Relaxed structures: CaZn2Si2

In CaZn2Si2, a fraction x of the Si atoms was replaced by Ge. Every composition used one cell of 10 atoms with 4 of these sites, and the atoms and the lattice relaxed.

CaZn2Si2 (started in I4/mmm), relaxed in r2SCAN+SOC (our DFT code):
{"group": "Fmmm", "cell": {"a": 5.938, "b": 5.94, "c": 10.136}, "sites": [["Ca", "4a", 0, 0, 0], ["Si", "8i", 0, 0, 0.3845], ["Zn", "8f", 0.25, 0.25, 0.25]]}

CaZn2Si2 (started in I4/mmm), relaxed in LDA (CP2K):
{"group": "Fmmm", "cell": {"a": 5.843, "b": 5.85, "c": 9.963}, "sites": [["Ca", "4a", 0, 0, 0], ["Si", "8i", 0, 0, 0.3843], ["Zn", "8f", 0.25, 0.25, 0.25]]}

Ca2Zn4Si3Ge (Amm2), relaxed in PBEsol (our DFT code) (doubtful: it relaxed to a cell whose proportions differ from the given one's by over 8%):
{"group": "Amm2", "cell": {"a": 5.915, "b": 5.924, "c": 10.18}, "sites": [["Ca", "2a", 0, 0, 0.9983], ["Ca", "2b", 0.5, 0, 0.5023], ["Ge", "2a", 0, 0, 0.6159], ["Si", "2a", 0, 0, 0.3808], ["Si", "2b", 0.5, 0, 0.1135], ["Si", "2b", 0.5, 0, 0.8839], ["Zn", "8f", 0.2551, 0.2451, 0.2513]]}

CaZn2SiGe (Cmcm), relaxed in PBEsol (our DFT code) (doubtful: it relaxed to a cell whose proportions differ from the given one's by over 8%):
{"group": "Cmcm", "cell": {"a": 5.962, "b": 10.289, "c": 5.922}, "sites": [["Ca", "4c", 0, 0.2462, 0.75], ["Ge", "4c", 0, 0.1337, 0.25], ["Si", "4c", 0, 0.3669, 0.25], ["Zn", "8e", 0.2401, 0.5, 0]]}

CaZn2SiGe (Cmcm), relaxed in r2SCAN+SOC (our DFT code):
{"group": "Cmcm", "cell": {"a": 5.992, "b": 10.339, "c": 5.973}, "sites": [["Ca", "4c", 0, 0.246, 0.75], ["Ge", "4c", 0, 0.134, 0.25], ["Si", "4c", 0, 0.3668, 0.25], ["Zn", "8e", 0.2401, 0.5, 0]]}

CaZn2SiGe (Cmcm), relaxed in HSE06 (our DFT code):
{"group": "Cmcm", "cell": {"a": 6.024, "b": 10.443, "c": 6.022}, "sites": [["Ca", "4c", 0, 0.2534, 0.75], ["Ge", "4c", 0, 0.3648, 0.25], ["Si", "4c", 0, 0.1337, 0.25], ["Zn", "8e", 0.2416, 0, 0]]}

CaZn2SiGe (Cmcm), relaxed in LDA (CP2K):
{"group": "Cmcm", "cell": {"a": 5.901, "b": 10.148, "c": 5.87}, "sites": [["Ca", "4c", 0, 0.2459, 0.75], ["Ge", "4c", 0, 0.1326, 0.25], ["Si", "4c", 0, 0.3659, 0.25], ["Zn", "8e", 0.2394, 0.5, 0]]}

Ca2Zn4SiGe3 (Amm2), unstable to distortion according to a learned potential, relaxed in PBEsol (our DFT code) (doubtful: it relaxed to a cell whose proportions differ from the given one's by over 8%):
{"group": "Amm2", "cell": {"a": 5.96, "b": 5.959, "c": 10.411}, "sites": [["Ca", "2a", 0, 0, 0.0022], ["Ca", "2b", 0.5, 0, 0.4984], ["Ge", "2a", 0, 0, 0.3802], ["Ge", "2a", 0, 0, 0.6172], ["Ge", "2b", 0.5, 0, 0.1137], ["Si", "2b", 0.5, 0, 0.883], ["Zn", "8f", 0.2555, 0.2449, 0.7513]]}

CaZn2Ge2 (Fmmm), relaxed in r2SCAN (our DFT code):
{"group": "Fmmm", "cell": {"a": 6.01, "b": 6.04, "c": 10.562}, "sites": [["Ca", "4a", 0, 0, 0], ["Ge", "8i", 0, 0, 0.3826], ["Zn", "8f", 0.25, 0.25, 0.25]]}

CaZn2Ge2 (Fmmm), relaxed in PBEsol (our DFT code) (doubtful: it relaxed to a cell whose proportions differ from the given one's by over 8%):
{"group": "Fmmm", "cell": {"a": 5.957, "b": 5.979, "c": 10.584}, "sites": [["Ca", "4a", 0, 0, 0], ["Ge", "8i", 0, 0, 0.3828], ["Zn", "8f", 0.25, 0.25, 0.25]]}

CaZn2Ge2 (Fmmm), relaxed in r2SCAN+SOC (our DFT code):
{"group": "Fmmm", "cell": {"a": 6.007, "b": 6.041, "c": 10.56}, "sites": [["Ca", "4a", 0, 0, 0], ["Ge", "8i", 0, 0, 0.3826], ["Zn", "8f", 0.25, 0.25, 0.25]]}

CaZn2Ge2 (Fmmm), relaxed in HSE06 (our DFT code):
{"group": "Fmmm", "cell": {"a": 6.053, "b": 6.079, "c": 10.666}, "sites": [["Ca", "4a", 0, 0, 0], ["Ge", "8i", 0, 0, 0.3834], ["Zn", "8f", 0.25, 0.25, 0.25]]}
